Relaxed structures: Al5P2As3

In Al5P2As3, a fraction x of the As atoms was replaced by Sb. Every composition used one cell of 10 atoms with 3 of these sites, and the atoms and the lattice relaxed.

Al5P2As3 (C2), relaxed in vdW-DF-C09 (SIESTA):
{"group": "C2", "cell": {"a": 12.605, "b": 5.638, "c": 8.913, "beta": 134.99}, "sites": [["Al", "2b", 0, 0.7646, 0.5], ["Al", "4c", 0.1065, 0.2501, 0.3084], ["Al", "4c", 0.2023, 0.7425, 0.1065], ["As", "2a", 0, 0.0003, 0], ["As", "4c", 0.0981, 0.5, 0.7964], ["P", "4c", 0.1997, 0.9999, 0.5979]]}

Al5P2SbAs2 (C2), relaxed in vdW-DF-C09 (SIESTA):
{"group": "C2", "cell": {"a": 12.793, "b": 5.732, "c": 9.05, "beta": 134.89}, "sites": [["Al", "2b", 0, 0.764, 0.5], ["Al", "4c", 0.1118, 0.2665, 0.3228], ["Al", "4c", 0.2115, 0.726, 0.1108], ["As", "4c", 0.0979, 0.4999, 0.7925], ["P", "4c", 0.1955, 0.0004, 0.5938], ["Sb", "2a", 0, 0.0006, 0]]}

Al5P2Sb2As (P1), relaxed in r2SCAN (our DFT code):
10
Lattice="6.4502 -2.8953 -0.0098 6.4506 2.8963 -0.0094 -6.46 -0.0001 6.4943" pbc="T T T"
Al 4.528 -1.208 0.685
Sb 9.051 0.001 1.322
Al 6.994 1.441 2.116
P 5.154 -0.003 2.655
Al 3.244 1.281 3.327
P 1.276 -0.002 3.873
Al -0.646 1.359 4.398
As -2.575 -0.005 5.117
Al 1.982 -1.41 5.663
Sb 6.417 -0.001 6.457

Al5P2Sb2As (P1), relaxed in PBEsol (our DFT code):
10
Lattice="6.4331 -2.8893 -0.0112 6.4335 2.8901 -0.0108 -6.4443 0 6.4807" pbc="T T T"
Al 4.517 -1.197 0.684
Sb 9.031 0.001 1.319
Al 6.974 1.437 2.111
P 5.143 -0.003 2.651
Al 3.234 1.272 3.319
P 1.271 -0.001 3.863
Al -0.644 1.354 4.385
As -2.572 -0.006 5.102
Al 1.974 -1.405 5.649
Sb 6.394 -0.002 6.441

Al5P2Sb2As (P1), relaxed in vdW-DF-C09 (SIESTA):
10
Lattice="6.4904 -2.9122 -0.009 6.4907 2.9128 -0.0086 -6.4993 0.0001 6.5304" pbc="T T T"
Al 4.557 -1.211 0.691
Sb 9.11 0.001 1.331
Al 7.04 1.448 2.128
P 5.19 -0.003 2.674
Al 3.264 1.284 3.343
P 1.284 0 3.894
Al -0.648 1.366 4.424
As -2.594 -0.006 5.142
Al 1.992 -1.416 5.698
Sb 6.455 -0.003 6.496

Al5P2Sb3 (C2), relaxed in PBEsol (our DFT code):
{"group": "C2", "cell": {"a": 13.074, "b": 5.873, "c": 9.256, "beta": 134.73}, "sites": [["Al", "2b", 0, 0.7967, 0.5], ["Al", "4c", 0.1211, 0.2512, 0.327], ["Al", "4c", 0.2077, 0.7242, 0.1223], ["P", "4c", 0.1982, 0.9997, 0.5915], ["Sb", "2a", 0, 0.0011, 0], ["Sb", "4c", 0.0945, 0.501, 0.789]]}

Al5P2Sb3 (C2), relaxed in vdW-DF-C09 (SIESTA):
{"group": "C2", "cell": {"a": 13.187, "b": 5.918, "c": 9.334, "beta": 134.77}, "sites": [["Al", "2b", 0, 0.796, 0.5], ["Al", "4c", 0.1206, 0.2512, 0.3264], ["Al", "4c", 0.2075, 0.7246, 0.122], ["P", "4c", 0.1983, 0.9996, 0.5917], ["Sb", "2a", 0, 0.0011, 0], ["Sb", "4c", 0.0946, 0.5009, 0.7892]]}
